Relaxed structures: Ni23B6

One point defect at a time was put into Ni23B6: B vacancy; Ni vacancy (next to 4 Ni); Ni interstitial. The perfect cell has 29 atoms. Its lattice was held, and the atoms relaxed.

Ni23B6 (Fm-3m), spin-polarized, relaxed in PBE (VASP):
{"group": "Fm-3m", "cell": {"a": 10.441}, "sites": [["B", "24e", 0, 0, 0.2735], ["Ni", "4a", 0, 0, 0], ["Ni", "8c", 0.25, 0.25, 0.25], ["Ni", "32f", 0.1183, 0.1183, 0.3817], ["Ni", "48h", 0, 0.1692, 0.1692]]}

A neutral B vacancy in Ni23B6 (Fm-3m), 29-atom cell, spin-polarized, relaxed in PBE (VASP):
{"group": "I4mm", "cell": {"a": 7.383, "c": 10.441}, "sites": [["B", "2a", 0, 0, 0.7285], ["B", "8c", 0.226, 0.226, 0.501], ["Ni", "2a", 0, 0, 0.9991], ["Ni", "4b", 0, 0.5, 0.2502], ["Ni", "8c", 0.1664, 0.1664, 0.1688], ["Ni", "8c", 0.1716, 0.1716, 0.8298], ["Ni", "8d", 0, 0.2363, 0.6187], ["Ni", "8d", 0, 0.2372, 0.3814], ["Ni", "8d", 0, 0.3384, 0.9999]]}

A neutral Ni vacancy (next to 4 Ni) in Ni23B6 (Fm-3m), 29-atom cell, spin-polarized, relaxed in PBE (VASP):
{"group": "F-43m", "cell": {"a": 10.441}, "sites": [["B", "24f", 0, 0, 0.2747], ["Ni", "4a", 0, 0, 0], ["Ni", "4c", 0.25, 0.25, 0.25], ["Ni", "16e", 0.1161, 0.1161, 0.3839], ["Ni", "16e", 0.1254, 0.1254, 0.6254], ["Ni", "48h", 0.0017, 0.1689, 0.1689]]}

A neutral Ni interstitial in Ni23B6 (Fm-3m), 29-atom cell, spin-polarized, relaxed in PBE (VASP):
{"group": "Fm-3m", "cell": {"a": 10.441}, "sites": [["B", "24e", 0, 0, 0.277], ["Ni", "4a", 0, 0, 0], ["Ni", "4b", 0, 0, 0.5], ["Ni", "8c", 0.25, 0.25, 0.25], ["Ni", "32f", 0.1257, 0.1257, 0.3743], ["Ni", "48h", 0, 0.1685, 0.1685]]}
